Relaxed structures: Ca3SiO

In Ca3SiO, one O atom in 6 was replaced by P or S. All runs used one cell of 30 atoms, in which the atoms and the lattice relaxed.

Ca3SiO (Imma), relaxed in r2SCAN+D4:
{"group": "Imma", "cell": {"a": 6.62, "b": 9.365, "c": 6.642}, "sites": [["Ca", "4e", 0, 0.25, 0.0346], ["Ca", "8g", 0.25, 0.0176, 0.75], ["O", "4a", 0, 0, 0], ["Si", "4e", 0, 0.25, 0.5006]]}

P substituting for O in Ca3SiO (Imma), 1 in 6, relaxed in r2SCAN:
{"group": "C2/m", "cell": {"a": 11.767, "b": 20.354, "c": 6.808, "beta": 125.18}, "sites": [["Ca", "4i", 0.2336, 0.5, 0.8], ["Ca", "8j", 0.025, 0.2519, 0.2772], ["Ca", "8j", 0.0277, 0.4162, 0.2753], ["Ca", "8j", 0.0418, 0.0901, 0.305], ["Ca", "8j", 0.2477, 0.33, 0.1926], ["O", "2d", 0, 0.5, 0.5], ["O", "4g", 0, 0.333, 0], ["O", "4h", 0, 0.1706, 0.5], ["P", "2a", 0, 0, 0], ["Si", "4i", 0.2379, 0.5, 0.246], ["Si", "8j", 0.2437, 0.3292, 0.742]]}

P substituting for O in Ca3SiO (Imma), 1 in 6, relaxed in PBEsol:
{"group": "C2/m", "cell": {"a": 11.662, "b": 20.187, "c": 6.751, "beta": 125.22}, "sites": [["Ca", "4i", 0.2335, 0.5, 0.7998], ["Ca", "8j", 0.025, 0.2519, 0.277], ["Ca", "8j", 0.028, 0.4162, 0.2756], ["Ca", "8j", 0.0405, 0.0902, 0.3037], ["Ca", "8j", 0.2478, 0.3301, 0.193], ["O", "2d", 0, 0.5, 0.5], ["O", "4g", 0, 0.3331, 0], ["O", "4h", 0, 0.171, 0.5], ["P", "2a", 0, 0, 0], ["Si", "4i", 0.2393, 0.5, 0.2479], ["Si", "8j", 0.2443, 0.3296, 0.7429]]}

P substituting for O in Ca3SiO (Imma), 1 in 6, relaxed in r2SCAN+D4:
{"group": "C2/m", "cell": {"a": 11.736, "b": 20.302, "c": 6.792, "beta": 125.19}, "sites": [["Ca", "4i", 0.2336, 0.5, 0.7998], ["Ca", "8j", 0.0247, 0.2519, 0.2769], ["Ca", "8j", 0.0275, 0.4162, 0.2752], ["Ca", "8j", 0.0415, 0.0901, 0.3047], ["Ca", "8j", 0.2478, 0.3301, 0.1931], ["O", "2d", 0, 0.5, 0.5], ["O", "4g", 0, 0.3331, 0], ["O", "4h", 0, 0.1707, 0.5], ["P", "2a", 0, 0, 0], ["Si", "4i", 0.2382, 0.5, 0.2463], ["Si", "8j", 0.2438, 0.3293, 0.7423]]}

S substituting for O in Ca3SiO (Imma), 1 in 6, relaxed in r2SCAN:
{"group": "C2/m", "cell": {"a": 11.729, "b": 20.241, "c": 6.79, "beta": 125.22}, "sites": [["Ca", "4i", 0.2328, 0.5, 0.8014], ["Ca", "8j", 0.0283, 0.252, 0.2801], ["Ca", "8j", 0.0316, 0.4163, 0.2784], ["Ca", "8j", 0.0403, 0.0902, 0.3054], ["Ca", "8j", 0.2475, 0.3301, 0.1877], ["O", "2d", 0, 0.5, 0.5], ["O", "4g", 0, 0.3332, 0], ["O", "4h", 0, 0.1703, 0.5], ["S", "2a", 0, 0, 0], ["Si", "4i", 0.2445, 0.5, 0.2523], ["Si", "8j", 0.2468, 0.3311, 0.7439]]}

S substituting for O in Ca3SiO (Imma), 1 in 6, relaxed in PBEsol:
{"group": "C2/m", "cell": {"a": 11.625, "b": 20.073, "c": 6.733, "beta": 125.27}, "sites": [["Ca", "4i", 0.233, 0.5, 0.8012], ["Ca", "8j", 0.0282, 0.2521, 0.2799], ["Ca", "8j", 0.0315, 0.4163, 0.2785], ["Ca", "8j", 0.0394, 0.0902, 0.3042], ["Ca", "8j", 0.2476, 0.3302, 0.1883], ["O", "2d", 0, 0.5, 0.5], ["O", "4g", 0, 0.3333, 0], ["O", "4h", 0, 0.1706, 0.5], ["S", "2a", 0, 0, 0], ["Si", "4i", 0.2453, 0.5, 0.2533], ["Si", "8j", 0.2472, 0.3313, 0.7446]]}

S substituting for O in Ca3SiO (Imma), 1 in 6, relaxed in r2SCAN+D4:
{"group": "C2/m", "cell": {"a": 11.699, "b": 20.189, "c": 6.774, "beta": 125.24}, "sites": [["Ca", "4i", 0.2328, 0.5, 0.8011], ["Ca", "8j", 0.028, 0.2521, 0.2798], ["Ca", "8j", 0.0313, 0.4163, 0.2782], ["Ca", "8j", 0.0399, 0.0902, 0.305], ["Ca", "8j", 0.2475, 0.3302, 0.1884], ["O", "2d", 0, 0.5, 0.5], ["O", "4g", 0, 0.3333, 0], ["O", "4h", 0, 0.1704, 0.5], ["S", "2a", 0, 0, 0], ["Si", "4i", 0.2447, 0.5, 0.2523], ["Si", "8j", 0.2469, 0.3311, 0.7443]]}
